Magnetic moments of Zr6Co6Ni17 (Fm-3m)

The starting structure is that of Zr6Ni23 (Fm-3m), with the Ni on one of its sites replaced by Co.

Method
VASP relaxed the atoms and the lattice in PBE, with PBE PAW potentials (Co, Ni_pv, Zr_sv), a 520 eV cutoff, Gaussian smearing of 0.1 eV and 4×4×4 k-points along the computed cell's own vectors. The spins are collinear and spin–orbit coupling is left out, so no moment has an orbital part. An atom's moment is the part within a sphere round it, so the atoms' moments needn't add up to the cell's. In a test, such moments on V to Ni lay typically 0.2 to 0.4 μB from measured ordered moments. In a test, a search of spin orders like the one below ended with antiparallel spins for three in four known antiferromagnets, and with parallel ones for seven in eight ferromagnets.

Computing times, on virtual CPUs of a shared Intel Xeon server
Method | k-points | Work | Runs | Total CPU time
PBE (VASP) | 4×4×4 | 1 cell of 29 atoms, relaxed | 4 | 8.1 h
A total includes any relaxation, mostly from another method's geometry, and further runs for band edges, spin states, other properties or references, whose cells and meshes can differ.

The PBE formation energy is against the pure elements, each relaxed by the same method, and has no fitted corrections. In a test on known compounds, such values lay typically 0.05 eV per atom from measured enthalpies, and over 0.18 in one case of ten. It doesn't show whether the crystal is stable against other compounds.

Results
Property | Method and value
Net spin moment of the 29-atom cell | PBE gives 9.09 μB
Formation energy | PBE gives −0.314 eV/atom
Volume | PBE gives 12.96 Å³ per atom

In PBE the state given has parallel spins, and no gap or one of under 0.1 eV. Its spins started with sizes of 2.5 μB on Co and 1.5 μB on Ni. The crystal was first relaxed from a start with parallel spins, and two other patterns of signs were then tried at that geometry. The first state is the one given. The nearest other had antiparallel spins that don't cancel, with a net moment of 6.59 μB for this cell, and lay 3 meV per atom of Co or Ni above it. So small a difference leaves the true order open. The relaxation kept the symmetry of the atoms and their starting spins. Any distortions of under 0.02 Å were then averaged out.

Structure
The crystal is cubic, Fm-3m (No. 225), with a = 11.456 Å. These and the sites are of the conventional cell, and the computed one has 29 atoms.

Element | Site | Position | Spin moment in PBE (μB)
Co | 24d | 0, 1/4, 1/4 | 1.15
Ni | 4a | 0, 0, 0 | 0.53
Ni | 32f | 0.1197, 0.1197, 0.1197 | 0.16
Ni | 32f | 0.1714, 0.1714, 0.3286 | 0.24
Zr | 24e | 0, 0, 0.2876 | −0.12